Relaxed structures: SrB4S7

The amount of As in SrB4S7 was varied, by putting it in place of one S atom (site 4 of 4) in cells of 48 and 24 atoms. In each cell the atoms and the lattice relaxed.

As substituting for S (site 4 of 4) in SrB4S7 (Pmn21), 3.57% As, spin-polarized, relaxed in PBEsol (VASP):
48
Lattice="0 -5.459 -5.2536 0 5.4764 -5.2718 13.1071 0 0" pbc="T T T"
S 4.922 -1.191 -8.484
S 8.185 -1.191 -8.484
S 3.143 1.881 -8.459
S 9.964 1.881 -8.459
S 0 1.78 -8.358
Sr 6.554 1.607 -8.278
S 1.629 -0.882 -8.244
S 11.478 -0.882 -8.244
B 3.246 -1.763 -7.81
B 9.861 -1.763 -7.81
B 1.608 0.952 -7.73
B 11.5 0.952 -7.73
As 6.554 3.66 -5.886
S 1.616 -4.282 -5.82
S 11.491 -4.282 -5.82
S 3.389 -1.824 -5.821
S 9.718 -1.824 -5.821
S 1.631 1.145 -5.824
S 11.476 1.145 -5.824
S 3.309 3.626 -5.828
S 9.799 3.626 -5.828
S 6.554 -1.729 -5.729
S 4.883 -4.551 -5.581
S 8.224 -4.551 -5.581
Sr 0 -1.668 -5.612
S 4.93 0.925 -5.585
S 8.177 0.925 -5.585
Sr 0 3.773 -5.626
B 3.274 -3.652 -5.177
B 9.833 -3.652 -5.177
B 3.289 1.788 -5.184
B 9.818 1.788 -5.184
B 4.938 -0.917 -5.086
B 8.169 -0.917 -5.086
B 4.842 4.557 -5.116
B 8.265 4.557 -5.116
S 4.911 -1.17 -3.178
S 8.196 -1.17 -3.178
S 3.148 1.863 -3.194
S 9.959 1.863 -3.194
S 0 1.778 -3.111
S 1.616 -0.882 -2.983
S 11.491 -0.882 -2.983
Sr 6.554 1.623 -2.874
B 3.227 -1.769 -2.542
B 9.88 -1.769 -2.542
B 1.603 0.953 -2.471
B 11.504 0.953 -2.471

As substituting for S (site 4 of 4) in SrB4S7 (Pmn21), 7.14% As, spin-polarized, relaxed in PBEsol (VASP):
24
Lattice="0 -0.0176 5.2597 0 5.4819 -0.0183 -13.1571 0 0" pbc="T T T"
B -9.886 1.815 0.078
B -3.271 1.815 0.078
B -8.303 4.576 0.152
B -4.854 4.576 0.152
S -8.233 4.253 2.04
S -4.924 4.253 2.04
S -10.016 1.866 2.068
S -3.141 1.866 2.068
S 0 1.769 2.156
Sr -6.579 1.517 2.335
S -11.529 4.59 2.252
S -1.628 4.59 2.252
B -9.925 3.694 2.71
B -3.232 3.694 2.71
B -11.554 0.942 2.79
B -1.604 0.942 2.79
As -6.579 3.666 4.649
S -11.536 1.143 4.696
S -1.621 1.143 4.696
S -9.842 3.632 4.694
S -3.315 3.632 4.694
S -8.261 0.908 4.946
S -4.897 0.908 4.946
Sr 0 3.77 4.881
